Relaxed structures from a DFT study of Nb on Ge's site in Ge (Fd-3m)

They can include metastable forms and reference structures, such as a clean host or a free molecule. Learned potentials proposed many of the starting structures, and made any amorphous part.

A periodic cell (Ge53Nb, charge +1), relaxed in r2SCAN:
54
Lattice="8.5147 -8.5147 0 8.5147 0 8.5147 0 -8.5147 8.5147" pbc="T T T"
Nb 7.97 -9.053 2.015
Ge 7.9 -6.408 2.024
Ge 2.102 -0.626 2.034
Ge 5.016 -3.5 2.131
Ge 3.571 -4.943 3.484
Ge 9.294 -10.71 3.574
Ge 6.322 -7.724 3.573
Ge 10.656 -6.378 4.942
Ge 7.789 -9.238 5.012
Ge 4.907 -6.296 5.042
Ge 2.221 -3.601 5.041
Ge 7.843 -3.463 5.003
Ge 5.059 -0.672 5.002
Ge 9.233 -13.513 6.376
Ge 6.35 -10.674 6.373
Ge 12.113 -10.591 6.388
Ge 3.508 -7.796 6.375
Ge 9.246 -7.786 6.374
Ge 6.436 -4.921 6.388
Ge 7.827 -12.058 7.759
Ge 4.963 -9.203 7.762
Ge 10.651 -9.213 7.8
Ge 7.812 -6.383 7.799
Ge 13.522 -6.358 7.772
Ge 4.889 -3.625 7.806
Ge 10.668 -3.512 7.775
Ge 1.865 -6.645 7.855
Ge 14.984 -10.564 8.977
Ge 11.922 -13.619 9.154
Ge 6.415 -13.464 9.209
Ge 3.56 -10.618 9.213
Ge 9.228 -10.643 9.203
Ge 6.38 -7.803 9.205
Ge 12.097 -7.776 9.191
Ge 9.251 -4.938 9.191
Ge 10.626 -12.102 10.593
Ge 7.82 -9.207 10.607
Ge 13.463 -9.243 10.619
Ge 4.92 -6.406 10.594
Ge 10.652 -6.377 10.613
Ge 7.785 -3.565 10.617
Ge 14.854 -13.488 12.01
Ge 12.054 -10.684 12.012
Ge 9.238 -7.789 12.035
Ge 12.077 -16.344 12.081
Ge 9.209 -13.467 12.08
Ge 6.429 -10.605 12.075
Ge 13.463 -12.078 13.443
Ge 10.685 -9.216 13.407
Ge 7.814 -6.336 13.406
Ge 15.031 -16.263 14.941
Ge 12.062 -13.482 14.894
Ge 9.28 -10.519 14.943
Ge 8.279 -8.753 16.428

A periodic cell (Ge53Nb, charge -1, atomic moments summing to 1.3 μB), relaxed in r2SCAN:
54
Lattice="8.5147 -8.5147 0 8.5147 0 8.5147 0 -8.5147 8.5147" pbc="T T T"
Ge 7.972 -6.417 1.916
Ge 2.089 -0.666 2.025
Nb 7.958 -9.113 2.077
Ge 4.997 -3.536 2.136
Ge 6.349 -7.581 3.514
Ge 3.58 -4.978 3.548
Ge 9.387 -10.75 3.613
Ge 7.818 -9.239 4.937
Ge 10.649 -6.376 4.91
Ge 7.834 -3.503 4.988
Ge 5.025 -0.678 4.992
Ge 4.911 -6.367 5.088
Ge 2.22 -3.648 5.105
Ge 6.369 -10.632 6.343
Ge 9.218 -13.556 6.438
Ge 12.121 -10.617 6.421
Ge 9.234 -7.787 6.354
Ge 6.4 -4.918 6.41
Ge 3.438 -7.779 6.455
Ge 13.522 -6.347 7.745
Ge 10.669 -3.52 7.75
Ge 7.801 -12.045 7.754
Ge 4.948 -9.211 7.763
Ge 10.649 -9.204 7.795
Ge 7.813 -6.377 7.797
Ge 4.921 -3.596 7.874
Ge 1.744 -6.705 7.998
Ge 15.008 -10.506 8.935
Ge 11.91 -13.61 9.124
Ge 6.412 -13.47 9.216
Ge 3.557 -10.644 9.225
Ge 9.228 -10.645 9.208
Ge 6.37 -7.798 9.208
Ge 12.094 -7.752 9.181
Ge 9.252 -4.927 9.195
Ge 10.656 -12.085 10.603
Ge 7.814 -9.207 10.616
Ge 13.516 -9.165 10.592
Ge 4.915 -6.377 10.592
Ge 10.654 -6.366 10.618
Ge 7.838 -3.507 10.618
Ge 12.066 -16.355 12.046
Ge 9.197 -13.472 12.037
Ge 14.886 -13.458 11.978
Ge 12.092 -10.625 11.977
Ge 6.411 -10.622 12.076
Ge 9.238 -7.789 12.051
Ge 13.481 -12.049 13.411
Ge 10.692 -9.225 13.427
Ge 7.795 -6.336 13.418
Ge 15.009 -16.298 14.935
Ge 12.072 -13.472 14.852
Ge 9.247 -10.549 14.925
Ge 8.265 -8.787 16.415

A periodic cell (Ge53Nb, charge -3), relaxed in r2SCAN:
54
Lattice="8.5147 -8.5147 0 8.5147 0 8.5147 0 -8.5147 8.5147" pbc="T T T"
Ge 1.643 -0.622 1.567
Ge 7.935 -6.383 2.068
Ge 4.928 -3.535 2.124
Ge 9.278 -10.606 3.457
Ge 6.422 -7.743 3.514
Ge 3.529 -4.976 3.565
Ge 7.841 -9.214 4.897
Ge 10.636 -6.27 4.87
Ge 4.923 -6.422 4.986
Ge 2.079 -3.565 4.965
Ge 4.919 -0.677 5.033
Ge 7.643 -3.407 5.12
Ge 6.411 -10.64 6.328
Ge 9.269 -7.776 6.321
Ge 9.23 -13.578 6.413
Ge 12.05 -10.709 6.416
Ge 3.453 -7.801 6.441
Ge 6.316 -4.996 6.447
Ge 4.944 -9.263 7.739
Ge 7.805 -12.085 7.752
Ge 10.64 -9.233 7.788
Ge 7.822 -6.413 7.787
Ge 13.516 -6.386 7.769
Ge 10.674 -3.57 7.768
Ge 1.633 -6.864 7.91
Ge 4.949 -3.572 7.903
Ge 8.279 -0.419 8.02
Ge 12.01 -13.726 9.066
Ge 15.038 -10.548 9.09
Ge 6.403 -13.469 9.246
Ge 9.23 -10.695 9.222
Ge 3.489 -10.599 9.232
Ge 6.39 -7.87 9.178
Ge 12.088 -7.808 9.213
Ge 9.213 -4.955 9.222
Nb 10.551 -14.992 10.637
Ge 7.807 -9.264 10.627
Ge 13.562 -9.229 10.589
Ge 4.983 -6.554 10.647
Ge 10.63 -6.403 10.627
Ge 7.761 -3.534 10.626
Ge 10.6 -12.107 10.68
Ge 11.947 -16.724 11.857
Ge 14.876 -13.54 12.001
Ge 12.096 -10.655 11.99
Ge 6.297 -10.584 12.082
Ge 9.209 -7.825 12.076
Ge 9.07 -13.279 12.223
Ge 13.502 -12.081 13.422
Ge 10.675 -9.269 13.441
Ge 7.75 -6.397 13.473
Ge 12.086 -13.49 14.868
Ge 14.98 -16.393 14.992
Ge 9.244 -10.585 14.965

A periodic cell (Ge53Nb, charge -3, atomic moments summing to 1.2 μB), relaxed in r2SCAN:
54
Lattice="8.5147 -8.5147 0 8.5147 0 8.5147 0 -8.5147 8.5147" pbc="T T T"
Ge 1.748 -0.619 1.71
Ge 7.903 -6.399 2.055
Ge 4.93 -3.543 2.125
Ge 9.257 -10.619 3.481
Ge 6.404 -7.741 3.516
Ge 3.527 -4.976 3.566
Ge 7.791 -9.237 4.901
Ge 10.595 -6.389 4.931
Ge 4.931 -6.413 4.985
Ge 2.082 -3.565 4.971
Ge 5.002 -0.708 5.049
Ge 7.755 -3.447 5.106
Ge 6.372 -10.659 6.34
Ge 9.227 -13.574 6.416
Ge 12.047 -10.683 6.402
Ge 3.461 -7.804 6.416
Ge 9.191 -7.821 6.365
Ge 6.336 -4.974 6.429
Ge 7.782 -12.096 7.749
Ge 4.921 -9.264 7.749
Ge 10.623 -9.234 7.797
Ge 7.778 -6.417 7.815
Ge 13.513 -6.392 7.763
Ge 10.666 -3.58 7.753
Ge 1.652 -6.868 7.879
Ge 4.963 -3.534 7.877
Ge 8.299 -0.384 8.049
Ge 12.017 -13.649 9.033
Ge 15.048 -10.528 9.087
Ge 9.19 -10.683 9.211
Ge 3.479 -10.626 9.232
Ge 6.345 -7.866 9.212
Ge 12.084 -7.811 9.212
Ge 9.21 -4.959 9.217
Ge 6.384 -13.48 9.25
Nb 10.55 -15.021 10.52
Ge 10.604 -12.094 10.597
Ge 7.792 -9.25 10.626
Ge 13.555 -9.236 10.592
Ge 4.961 -6.473 10.625
Ge 10.629 -6.403 10.626
Ge 7.767 -3.524 10.616
Ge 12.014 -16.536 12.03
Ge 14.884 -13.522 11.992
Ge 12.076 -10.668 11.967
Ge 9.084 -13.353 12.136
Ge 6.354 -10.639 12.083
Ge 9.214 -7.828 12.074
Ge 13.476 -12.091 13.407
Ge 10.682 -9.277 13.433
Ge 7.763 -6.388 13.463
Ge 12.067 -13.522 14.844
Ge 15.022 -16.373 15.006
Ge 9.25 -10.561 14.981

A periodic cell (Ge53Nb, charge -2, atomic moments summing to 0.6 μB), relaxed in r2SCAN:
54
Lattice="8.5147 -8.5147 0 8.5147 0 8.5147 0 -8.5147 8.5147" pbc="T T T"
Ge 7.994 -6.454 1.918
Ge 2.036 -0.659 2.032
Nb 7.934 -9.136 2.051
Ge 4.995 -3.542 2.132
Ge 6.318 -7.597 3.493
Ge 9.378 -10.795 3.618
Ge 3.596 -4.986 3.567
Ge 7.836 -9.247 4.898
Ge 10.65 -6.374 4.906
Ge 7.841 -3.507 4.985
Ge 5.014 -0.67 4.984
Ge 4.94 -6.373 5.1
Ge 2.233 -3.647 5.116
Ge 6.379 -10.619 6.33
Ge 9.227 -7.791 6.344
Ge 9.218 -13.563 6.439
Ge 12.134 -10.614 6.434
Ge 6.407 -4.903 6.43
Ge 3.433 -7.779 6.453
Ge 13.521 -6.348 7.739
Ge 10.664 -3.517 7.748
Ge 7.795 -12.048 7.751
Ge 4.943 -9.216 7.761
Ge 10.646 -9.199 7.79
Ge 7.82 -6.377 7.8
Ge 4.965 -3.546 7.902
Ge 1.722 -6.724 7.996
Ge 15.025 -10.453 8.986
Ge 11.922 -13.6 9.085
Ge 6.42 -13.486 9.226
Ge 3.543 -10.639 9.238
Ge 9.23 -10.649 9.207
Ge 6.366 -7.798 9.209
Ge 12.081 -7.739 9.18
Ge 9.255 -4.927 9.205
Ge 10.663 -12.099 10.595
Ge 7.816 -9.207 10.62
Ge 13.467 -9.129 10.596
Ge 4.903 -6.369 10.584
Ge 10.658 -6.357 10.624
Ge 7.864 -3.529 10.628
Ge 12.051 -16.36 12.03
Ge 9.192 -13.48 12.029
Ge 14.889 -13.465 11.971
Ge 12.083 -10.63 11.97
Ge 6.407 -10.625 12.079
Ge 9.241 -7.788 12.06
Ge 13.486 -12.045 13.402
Ge 10.69 -9.239 13.431
Ge 7.782 -6.342 13.425
Ge 15.006 -16.313 14.942
Ge 12.074 -13.464 14.852
Ge 9.235 -10.545 14.932
Ge 8.319 -8.732 16.4

A periodic cell (Ge53Nb, charge -2, atomic moments summing to 1.9 μB), relaxed in r2SCAN:
54
Lattice="8.5147 -8.5147 0 8.5147 0 8.5147 0 -8.5147 8.5147" pbc="T T T"
Nb 7.991 -9.041 1.974
Ge 7.913 -6.402 1.991
Ge 4.986 -3.535 2.12
Ge 2.102 -0.668 2.057
Ge 9.371 -10.706 3.612
Ge 6.36 -7.634 3.581
Ge 3.562 -4.96 3.553
Ge 7.847 -9.183 4.945
Ge 10.663 -6.364 4.925
Ge 7.832 -3.51 4.988
Ge 5.005 -0.683 4.987
Ge 4.882 -6.385 5.062
Ge 2.14 -3.651 5.076
Ge 6.402 -10.61 6.335
Ge 12.092 -10.648 6.398
Ge 9.259 -7.774 6.381
Ge 6.383 -4.941 6.395
Ge 9.235 -13.591 6.479
Ge 3.43 -7.772 6.477
Ge 7.811 -12.044 7.752
Ge 4.962 -9.209 7.757
Ge 10.668 -9.209 7.801
Ge 7.82 -6.366 7.797
Ge 13.532 -6.348 7.754
Ge 10.678 -3.502 7.758
Ge 4.901 -3.618 7.853
Ge 1.724 -6.763 8.037
Ge 14.969 -10.571 8.951
Ge 11.903 -13.635 9.12
Ge 6.421 -13.46 9.226
Ge 3.564 -10.617 9.237
Ge 9.235 -10.644 9.215
Ge 6.382 -7.796 9.212
Ge 12.109 -7.758 9.196
Ge 9.265 -4.925 9.197
Ge 10.665 -12.092 10.606
Ge 7.815 -9.212 10.627
Ge 13.555 -9.184 10.563
Ge 4.928 -6.372 10.601
Ge 10.661 -6.368 10.614
Ge 7.835 -3.481 10.565
Ge 9.198 -13.472 12.049
Ge 14.916 -13.437 11.967
Ge 12.108 -10.61 11.965
Ge 12.067 -16.351 12.052
Ge 6.401 -10.63 12.075
Ge 9.239 -7.786 12.053
Ge 13.506 -12.027 13.403
Ge 10.701 -9.221 13.427
Ge 7.797 -6.327 13.423
Ge 14.991 -16.305 14.905
Ge 12.095 -13.448 14.859
Ge 9.242 -10.555 14.907
Ge 8.189 -8.842 16.36

A periodic cell (Ge53Nb, atomic moments summing to 0.7 μB), relaxed in r2SCAN:
54
Lattice="8.5147 -8.5147 0 8.5147 0 8.5147 0 -8.5147 8.5147" pbc="T T T"
Nb 7.974 -9.051 2.049
Ge 7.904 -6.428 2.031
Ge 2.087 -0.605 2.022
Ge 5.006 -3.508 2.131
Ge 3.568 -4.943 3.509
Ge 9.31 -10.733 3.574
Ge 6.295 -7.715 3.587
Ge 10.653 -6.379 4.929
Ge 7.79 -9.235 4.99
Ge 7.841 -3.471 5.003
Ge 5.045 -0.671 5.003
Ge 4.91 -6.296 5.064
Ge 2.214 -3.596 5.059
Ge 9.234 -13.535 6.387
Ge 6.357 -10.672 6.363
Ge 12.125 -10.608 6.409
Ge 3.49 -7.798 6.384
Ge 9.242 -7.788 6.37
Ge 6.419 -4.902 6.411
Ge 7.82 -12.069 7.76
Ge 4.958 -9.21 7.758
Ge 10.653 -9.214 7.796
Ge 7.811 -6.378 7.795
Ge 13.524 -6.36 7.765
Ge 10.669 -3.511 7.765
Ge 1.825 -6.692 7.879
Ge 4.913 -3.596 7.864
Ge 15.029 -10.521 8.964
Ge 11.916 -13.628 9.116
Ge 6.414 -13.477 9.225
Ge 9.227 -10.65 9.201
Ge 3.55 -10.617 9.224
Ge 6.376 -7.803 9.202
Ge 12.097 -7.772 9.19
Ge 9.257 -4.938 9.188
Ge 10.634 -12.115 10.581
Ge 7.819 -9.209 10.607
Ge 13.48 -9.215 10.614
Ge 4.914 -6.395 10.584
Ge 10.658 -6.373 10.615
Ge 7.811 -3.55 10.602
Ge 14.866 -13.478 11.984
Ge 12.063 -10.679 11.985
Ge 9.238 -7.79 12.039
Ge 12.076 -16.347 12.067
Ge 9.2 -13.468 12.068
Ge 6.421 -10.608 12.077
Ge 13.467 -12.076 13.423
Ge 10.686 -9.233 13.405
Ge 7.799 -6.338 13.405
Ge 15.029 -16.281 14.944
Ge 12.066 -13.481 14.883
Ge 9.262 -10.52 14.948
Ge 8.318 -8.715 16.424

A periodic cell (Ge53Nb, charge -2, atomic moments summing to 2 μB), relaxed in r2SCAN:
54
Lattice="8.5147 -8.5147 0 8.5147 0 8.5147 0 -8.5147 8.5147" pbc="T T T"
Ge 4.956 -3.553 1.974
Ge 1.899 -0.486 2.004
Ge 6.944 -5.531 2.947
Ge 6.493 -7.968 3.412
Ge 9.311 -10.664 3.48
Ge 3.613 -5.003 3.493
Ge 7.86 -9.315 4.922
Ge 4.99 -6.502 4.916
Ge 10.727 -6.446 4.927
Ge 2.151 -3.611 4.892
Ge 7.913 -3.562 4.938
Ge 5.018 -0.74 4.885
Ge 12.09 -10.677 6.309
Ge 9.231 -7.821 6.338
Ge 6.405 -4.996 6.31
Ge 9.284 -13.51 6.367
Ge 6.358 -10.62 6.358
Ge 3.459 -7.743 6.453
Ge 7.832 -12.043 7.694
Ge 10.66 -9.252 7.738
Ge 13.455 -6.425 7.687
Ge 4.988 -3.584 7.74
Ge 4.908 -9.215 7.78
Ge 7.807 -6.398 7.762
Ge 10.626 -3.498 7.782
Ge 1.882 -6.509 7.975
Ge 7.916 -0.464 7.977
Ge 6.447 -13.555 9.032
Ge 12.036 -13.521 9.099
Ge 14.934 -10.634 9.091
Ge 9.223 -10.647 9.185
Ge 6.374 -7.812 9.192
Ge 12.061 -7.814 9.179
Ge 9.225 -4.967 9.19
Ge 3.425 -10.531 9.253
Nb 8.536 -15.651 9.899
Ge 10.696 -12.057 10.561
Ge 13.473 -9.291 10.55
Ge 7.796 -9.235 10.609
Ge 4.937 -6.383 10.589
Ge 10.645 -6.391 10.604
Ge 7.801 -3.526 10.586
Ge 12.073 -16.406 11.994
Ge 9.374 -13.579 11.952
Ge 14.909 -13.491 12.003
Ge 6.409 -10.724 12.008
Ge 9.217 -7.806 12.042
Ge 12.044 -10.626 12.052
Ge 13.483 -12.067 13.427
Ge 10.629 -9.21 13.49
Ge 7.794 -6.381 13.461
Ge 14.92 -16.389 14.873
Ge 12.038 -13.459 14.871
Ge 9.165 -10.548 14.979

A periodic cell (Ge53Nb, charge -2, atomic moments summing to 0.7 μB), relaxed in r2SCAN:
54
Lattice="8.5147 -8.5147 0 8.5147 0 8.5147 0 -8.5147 8.5147" pbc="T T T"
Nb 8.491 -7.083 1.417
Ge 4.974 -3.572 1.983
Ge 1.881 -0.47 1.977
Ge 6.915 -5.51 2.957
Ge 6.556 -7.99 3.379
Ge 9.319 -10.663 3.477
Ge 3.612 -5.007 3.494
Ge 7.869 -9.33 4.933
Ge 5.005 -6.493 4.91
Ge 10.738 -6.447 4.934
Ge 2.163 -3.606 4.885
Ge 7.899 -3.574 4.935
Ge 5.012 -0.749 4.883
Ge 12.092 -10.681 6.312
Ge 9.236 -7.823 6.341
Ge 6.404 -4.998 6.32
Ge 9.283 -13.498 6.353
Ge 6.354 -10.615 6.361
Ge 3.46 -7.742 6.451
Ge 7.833 -12.034 7.683
Ge 10.663 -9.255 7.742
Ge 13.452 -6.427 7.675
Ge 4.988 -3.584 7.739
Ge 4.903 -9.214 7.777
Ge 7.809 -6.404 7.767
Ge 10.624 -3.498 7.782
Ge 1.861 -6.508 7.976
Ge 7.922 -0.446 7.982
Ge 6.485 -13.59 9.001
Ge 12.035 -13.515 9.105
Ge 14.931 -10.635 9.094
Ge 9.222 -10.649 9.186
Ge 3.431 -10.538 9.246
Ge 6.366 -7.811 9.196
Ge 12.067 -7.814 9.179
Ge 9.22 -4.963 9.194
Ge 10.696 -12.053 10.569
Ge 13.473 -9.293 10.557
Ge 7.799 -9.23 10.611
Ge 4.93 -6.38 10.594
Ge 10.642 -6.396 10.603
Ge 7.796 -3.521 10.593
Ge 9.381 -13.613 11.939
Ge 12.071 -16.412 11.993
Ge 14.899 -13.484 12.004
Ge 6.409 -10.723 12.009
Ge 12.041 -10.623 12.057
Ge 9.219 -7.807 12.055
Ge 13.477 -12.063 13.434
Ge 10.633 -9.216 13.5
Ge 7.786 -6.372 13.458
Ge 14.915 -16.389 14.862
Ge 12.035 -13.458 14.877
Ge 9.166 -10.554 14.978

A periodic cell (Ge53Nb, charge -3, atomic moments summing to 1.3 μB), relaxed in r2SCAN:
54
Lattice="8.5147 -8.5147 0 8.5147 0 8.5147 0 -8.5147 8.5147" pbc="T T T"
Nb 8.443 -7.04 1.458
Ge 5.019 -3.615 1.957
Ge 1.848 -0.444 1.97
Ge 6.923 -5.531 2.948
Ge 6.609 -8.023 3.343
Ge 9.323 -10.656 3.478
Ge 3.629 -5.003 3.496
Ge 7.855 -9.345 4.941
Ge 5.032 -6.507 4.889
Ge 10.741 -6.44 4.93
Ge 2.164 -3.608 4.877
Ge 7.903 -3.596 4.918
Ge 5.016 -0.748 4.872
Ge 12.093 -10.68 6.309
Ge 9.231 -7.822 6.332
Ge 6.392 -4.992 6.321
Ge 9.294 -13.489 6.356
Ge 6.348 -10.608 6.374
Ge 3.457 -7.72 6.454
Ge 7.826 -12.031 7.675
Ge 10.664 -9.248 7.739
Ge 13.457 -6.417 7.666
Ge 4.884 -9.211 7.786
Ge 7.805 -6.398 7.765
Ge 4.985 -3.581 7.752
Ge 10.623 -3.483 7.787
Ge 1.836 -6.505 8
Ge 7.919 -0.423 8.005
Ge 6.565 -13.662 8.956
Ge 12.025 -13.513 9.103
Ge 14.927 -10.626 9.093
Ge 9.222 -10.649 9.181
Ge 6.363 -7.808 9.197
Ge 12.074 -7.808 9.178
Ge 9.22 -4.96 9.195
Ge 3.43 -10.541 9.278
Ge 10.694 -12.052 10.577
Ge 13.474 -9.291 10.567
Ge 7.797 -9.231 10.613
Ge 4.923 -6.375 10.598
Ge 10.647 -6.389 10.608
Ge 7.792 -3.516 10.595
Ge 9.392 -13.638 11.916
Ge 12.059 -16.419 11.989
Ge 14.897 -13.481 12.01
Ge 6.405 -10.736 12.005
Ge 12.035 -10.615 12.056
Ge 9.218 -7.803 12.055
Ge 13.47 -12.057 13.442
Ge 10.628 -9.213 13.511
Ge 7.787 -6.369 13.468
Ge 14.911 -16.398 14.864
Ge 12.024 -13.459 14.882
Ge 9.142 -10.552 14.983

A periodic cell (Ge53Nb, charge -3), relaxed in r2SCAN:
54
Lattice="8.5147 -8.5147 0 8.5147 0 8.5147 0 -8.5147 8.5147" pbc="T T T"
Ge 4.984 -3.593 1.964
Ge 1.794 -0.394 1.957
Ge 6.917 -5.493 2.885
Ge 6.718 -8.027 3.298
Ge 9.346 -10.651 3.475
Ge 3.64 -5.018 3.507
Ge 5.055 -6.541 4.872
Ge 2.18 -3.611 4.877
Ge 7.912 -3.623 4.916
Ge 5.015 -0.76 4.871
Ge 7.886 -9.346 4.955
Ge 10.76 -6.457 4.963
Ge 9.275 -13.476 6.342
Ge 12.099 -10.685 6.318
Ge 6.388 -5.009 6.315
Ge 6.338 -10.591 6.364
Ge 9.247 -7.83 6.361
Ge 3.46 -7.704 6.457
Ge 7.813 -12.017 7.67
Ge 13.443 -6.417 7.657
Ge 4.993 -3.591 7.747
Ge 10.671 -9.262 7.761
Ge 4.875 -9.203 7.788
Ge 7.804 -6.404 7.772
Ge 10.619 -3.482 7.791
Ge 1.834 -6.479 7.986
Ge 7.914 -0.426 8.002
Ge 6.516 -13.627 8.947
Ge 12.025 -13.508 9.121
Ge 14.931 -10.633 9.097
Ge 9.218 -10.663 9.197
Ge 6.36 -7.812 9.203
Ge 12.081 -7.81 9.188
Ge 9.219 -4.963 9.198
Ge 3.4 -10.512 9.276
Nb 8.44 -15.518 9.927
Ge 10.682 -12.067 10.604
Ge 13.498 -9.28 10.575
Ge 7.792 -9.239 10.62
Ge 4.913 -6.391 10.61
Ge 10.651 -6.388 10.612
Ge 7.804 -3.51 10.602
Ge 9.396 -13.717 11.922
Ge 12.047 -16.44 11.994
Ge 14.889 -13.478 11.999
Ge 6.411 -10.751 12.011
Ge 12.037 -10.606 12.066
Ge 9.216 -7.804 12.054
Ge 13.471 -12.055 13.441
Ge 10.625 -9.202 13.521
Ge 7.776 -6.368 13.457
Ge 14.902 -16.397 14.856
Ge 12.024 -13.45 14.885
Ge 9.144 -10.559 14.978

A periodic cell (Ge127Nb, charge -1, atomic moments summing to 1.3 μB), relaxed in r2SCAN:
128
Lattice="11.353 -11.353 0 11.353 0 11.353 0 -11.353 11.353" pbc="T T T"
Nb 10.848 -11.936 2.015
Ge 10.77 -9.316 2.041
Ge 2.071 -0.572 1.988
Ge 7.837 -6.398 2.141
Ge 4.977 -3.531 2.138
Ge 3.574 -4.978 3.545
Ge 12.12 -13.546 3.637
Ge 9.174 -10.559 3.609
Ge 6.387 -7.798 3.551
Ge 10.644 -12.061 5.023
Ge 7.743 -9.197 5.045
Ge 13.492 -9.221 4.963
Ge 4.974 -6.392 4.983
Ge 10.653 -6.385 4.982
Ge 2.197 -3.602 5.037
Ge 7.822 -3.54 4.991
Ge 4.985 -0.697 4.981
Ge 12.063 -16.346 6.417
Ge 9.207 -13.494 6.405
Ge 14.932 -13.466 6.42
Ge 6.348 -10.656 6.432
Ge 12.08 -10.626 6.405
Ge 3.545 -7.808 6.402
Ge 9.234 -7.796 6.417
Ge 6.394 -4.964 6.403
Ge 10.646 -14.906 7.81
Ge 7.796 -12.067 7.819
Ge 13.485 -12.059 7.821
Ge 4.93 -9.238 7.844
Ge 10.648 -9.226 7.827
Ge 16.333 -9.215 7.818
Ge 2.121 -6.416 7.842
Ge 7.801 -6.386 7.832
Ge 13.489 -6.384 7.819
Ge 4.98 -3.552 7.835
Ge 10.673 -3.505 7.849
Ge 7.868 -0.683 7.858
Ge 9.238 -16.331 9.241
Ge 14.902 -16.334 9.242
Ge 6.386 -13.486 9.247
Ge 12.064 -13.486 9.237
Ge 17.76 -13.465 9.236
Ge 9.22 -10.648 9.242
Ge 14.913 -10.639 9.24
Ge 6.367 -7.809 9.243
Ge 12.069 -7.803 9.247
Ge 9.242 -4.958 9.235
Ge 12.119 -19.226 9.288
Ge 3.484 -10.6 9.281
Ge 10.666 -17.763 10.633
Ge 4.956 -12.047 10.625
Ge 7.78 -3.579 10.648
Ge 13.496 -3.521 10.647
Ge 7.812 -14.911 10.652
Ge 13.482 -14.909 10.652
Ge 10.646 -12.066 10.653
Ge 16.333 -12.057 10.658
Ge 7.795 -9.229 10.652
Ge 13.489 -9.225 10.658
Ge 19.205 -9.218 10.651
Ge 4.905 -6.449 10.677
Ge 10.65 -6.38 10.661
Ge 16.334 -6.386 10.651
Ge 1.836 -9.535 10.809
Ge 11.06 -0.331 10.765
Ge 20.607 -13.441 11.946
Ge 14.773 -19.288 11.992
Ge 9.28 -19.183 12.099
Ge 17.705 -16.355 12.069
Ge 6.398 -16.327 12.085
Ge 12.065 -16.339 12.075
Ge 3.548 -13.45 12.083
Ge 9.226 -13.486 12.079
Ge 14.906 -13.485 12.071
Ge 6.373 -10.65 12.077
Ge 12.064 -10.643 12.08
Ge 17.765 -10.628 12.065
Ge 9.219 -7.806 12.071
Ge 14.909 -7.8 12.077
Ge 12.078 -4.945 12.068
Ge 13.483 -17.788 13.467
Ge 10.652 -14.907 13.487
Ge 16.311 -14.917 13.487
Ge 7.807 -12.06 13.49
Ge 13.488 -12.066 13.489
Ge 19.144 -12.074 13.486
Ge 4.928 -9.223 13.463
Ge 10.643 -9.219 13.491
Ge 16.328 -9.229 13.485
Ge 7.79 -6.396 13.485
Ge 13.48 -6.381 13.485
Ge 10.636 -3.561 13.486
Ge 14.885 -22.023 14.897
Ge 12.036 -19.185 14.904
Ge 17.718 -19.176 14.896
Ge 9.233 -16.318 14.926
Ge 14.887 -16.348 14.896
Ge 20.563 -16.323 14.903
Ge 6.398 -13.48 14.927
Ge 12.065 -13.485 14.915
Ge 17.737 -13.5 14.908
Ge 9.226 -10.642 14.917
Ge 14.908 -10.645 14.912
Ge 12.069 -7.803 14.914
Ge 16.322 -17.744 16.32
Ge 13.486 -14.915 16.32
Ge 19.151 -14.911 16.326
Ge 10.658 -12.053 16.332
Ge 16.325 -12.075 16.32
Ge 7.802 -9.216 16.323
Ge 13.482 -9.231 16.329
Ge 10.642 -6.379 16.315
Ge 20.582 -19.151 17.741
Ge 14.909 -13.495 17.739
Ge 17.768 -21.994 17.777
Ge 14.903 -19.16 17.752
Ge 12.063 -16.309 17.772
Ge 17.736 -16.328 17.754
Ge 9.243 -13.47 17.767
Ge 12.072 -10.643 17.772
Ge 19.166 -17.738 19.164
Ge 16.326 -14.905 19.168
Ge 13.519 -12.07 19.16
Ge 10.652 -9.193 19.165
Ge 20.683 -21.993 20.65
Ge 17.762 -19.163 20.601
Ge 14.905 -16.317 20.6
Ge 12.074 -13.406 20.636
